Relaxed structures: Ta2WRu

In Ta2WRu, every Ru atom was replaced by Cu or Ir. Each began in the structure of Ta2WRu, and the atoms and the lattice relaxed within its symmetry.

Ta2WRu (P4/mmm), relaxed in PBE (VASP):
{"group": "P4/mmm", "cell": {"a": 3.204, "c": 6.417}, "sites": [["Ru", "1d", 0.5, 0.5, 0.5], ["Ta", "2g", 0, 0, 0.2488], ["W", "1c", 0.5, 0.5, 0]]}

Ta2WRu (P4/mmm), relaxed in r2SCAN (our DFT code):
{"group": "P4/mmm", "cell": {"a": 3.189, "c": 6.397}, "sites": [["Ru", "1d", 0.5, 0.5, 0.5], ["Ta", "2g", 0, 0, 0.2489], ["W", "1c", 0.5, 0.5, 0]]}

Ta2WRu (P4/mmm), relaxed in LDA (SIESTA):
{"group": "P4/mmm", "cell": {"a": 3.152, "c": 6.304}, "sites": [["Ru", "1d", 0.5, 0.5, 0.5], ["Ta", "2g", 0, 0, 0.2492], ["W", "1c", 0.5, 0.5, 0]]}

Ta2WCu (P4/mmm), relaxed in PBE (VASP):
{"group": "P4/mmm", "cell": {"a": 3.267, "c": 6.069}, "sites": [["Cu", "1d", 0.5, 0.5, 0.5], ["Ta", "2g", 0, 0, 0.2524], ["W", "1c", 0.5, 0.5, 0]]}

Ta2WCu (P4/mmm), relaxed in LDA (SIESTA):
{"group": "P4/mmm", "cell": {"a": 3.21, "c": 5.894}, "sites": [["Cu", "1d", 0.5, 0.5, 0.5], ["Ta", "2g", 0, 0, 0.2554], ["W", "1c", 0.5, 0.5, 0]]}

Ta2WIr (P4/mmm), relaxed in PBE (VASP):
{"group": "P4/mmm", "cell": {"a": 3.254, "c": 6.308}, "sites": [["Ir", "1d", 0.5, 0.5, 0.5], ["Ta", "2g", 0, 0, 0.2478], ["W", "1c", 0.5, 0.5, 0]]}

Ta2WIr (P4/mmm), relaxed in r2SCAN (our DFT code):
{"group": "P4/mmm", "cell": {"a": 3.238, "c": 6.283}, "sites": [["Ir", "1d", 0.5, 0.5, 0.5], ["Ta", "2g", 0, 0, 0.2482], ["W", "1c", 0.5, 0.5, 0]]}
